Relaxed structures: Nb6CN5

In Nb6CN5, every Nb atom was replaced by Ti or Ta. Each began in the structure of Nb6CN5, and the atoms and the lattice relaxed within its symmetry.

Nb6CN5 (P-6m2), relaxed in optB88-vdW (VASP):
{"group": "P-6m2", "cell": {"a": 2.977, "c": 17.282}, "sites": [["C", "1a", 0, 0, 0], ["N", "1b", 0, 0, 0.5], ["N", "2g", 0, 0, 0.1688], ["N", "2g", 0, 0, 0.3339], ["Nb", "2h", "1/3", "2/3", 0.0826], ["Nb", "2h", "1/3", "2/3", 0.25], ["Nb", "2h", "1/3", "2/3", 0.4166]]}

Nb6CN5 (P-6m2), relaxed in SOGGA (VASP):
{"group": "P-6m2", "cell": {"a": 2.941, "c": 17.072}, "sites": [["C", "1a", 0, 0, 0], ["N", "1b", 0, 0, 0.5], ["N", "2g", 0, 0, 0.1688], ["N", "2g", 0, 0, 0.3339], ["Nb", "2h", "1/3", "2/3", 0.0828], ["Nb", "2h", "1/3", "2/3", 0.2501], ["Nb", "2h", "1/3", "2/3", 0.4167]]}

Ti6CN5 (P-6m2), spin-polarized, relaxed in PBEsol (our DFT code):
{"group": "P-6m2", "cell": {"a": 2.891, "c": 16.064}, "sites": [["C", "1a", 0, 0, 0], ["N", "1b", 0, 0, 0.5], ["N", "2g", 0, 0, 0.1693], ["N", "2g", 0, 0, 0.334], ["Ti", "2h", "1/3", "2/3", 0.0834], ["Ti", "2h", "1/3", "2/3", 0.2504], ["Ti", "2h", "1/3", "2/3", 0.4169]]}

Ti6CN5 (P-6m2), spin-polarized, relaxed in HSE06 (our DFT code):
{"group": "P-6m2", "cell": {"a": 2.896, "c": 16.177}, "sites": [["C", "1a", 0, 0, 0], ["N", "1b", 0, 0, 0.5], ["N", "2g", 0, 0, 0.1676], ["N", "2g", 0, 0, 0.3334], ["Ti", "2h", "1/3", "2/3", 0.0819], ["Ti", "2h", "1/3", "2/3", 0.2487], ["Ti", "2h", "1/3", "2/3", 0.4163]]}

Ta6CN5 (P-6m2), relaxed in PBEsol (our DFT code):
{"group": "P-6m2", "cell": {"a": 2.94, "c": 17.189}, "sites": [["C", "1a", 0, 0, 0], ["N", "1b", 0, 0, 0.5], ["N", "2g", 0, 0, 0.1686], ["N", "2g", 0, 0, 0.3337], ["Ta", "2h", "1/3", "2/3", 0.0823], ["Ta", "2h", "1/3", "2/3", 0.2499], ["Ta", "2h", "1/3", "2/3", 0.4166]]}

Ta6CN5 (P-6m2), relaxed in optB88-vdW (VASP):
{"group": "P-6m2", "cell": {"a": 2.97, "c": 17.379}, "sites": [["C", "1a", 0, 0, 0], ["N", "1b", 0, 0, 0.5], ["N", "2g", 0, 0, 0.1686], ["N", "2g", 0, 0, 0.3336], ["Ta", "2h", "1/3", "2/3", 0.0821], ["Ta", "2h", "1/3", "2/3", 0.2498], ["Ta", "2h", "1/3", "2/3", 0.4166]]}

Ta6CN5 (P-6m2), relaxed in SOGGA (VASP):
{"group": "P-6m2", "cell": {"a": 2.936, "c": 17.173}, "sites": [["C", "1a", 0, 0, 0], ["N", "1b", 0, 0, 0.5], ["N", "2g", 0, 0, 0.1686], ["N", "2g", 0, 0, 0.3337], ["Ta", "2h", "1/3", "2/3", 0.0824], ["Ta", "2h", "1/3", "2/3", 0.2499], ["Ta", "2h", "1/3", "2/3", 0.4166]]}

Ta6CN5 (P-6m2), relaxed in r2SCAN+SOC (our DFT code):
{"group": "P-6m2", "cell": {"a": 2.953, "c": 17.258}, "sites": [["C", "1a", 0, 0, 0], ["N", "1b", 0, 0, 0.5], ["N", "2g", 0, 0, 0.1686], ["N", "2g", 0, 0, 0.3337], ["Ta", "2h", "1/3", "2/3", 0.082], ["Ta", "2h", "1/3", "2/3", 0.2498], ["Ta", "2h", "1/3", "2/3", 0.4166]]}

Ta6CN5 (P-6m2), relaxed in HSE06 (our DFT code):
{"group": "P-6m2", "cell": {"a": 2.945, "c": 17.218}, "sites": [["C", "1a", 0, 0, 0], ["N", "1b", 0, 0, 0.5], ["N", "2g", 0, 0, 0.1685], ["N", "2g", 0, 0, 0.3337], ["Ta", "2h", "1/3", "2/3", 0.0822], ["Ta", "2h", "1/3", "2/3", 0.2499], ["Ta", "2h", "1/3", "2/3", 0.4166]]}
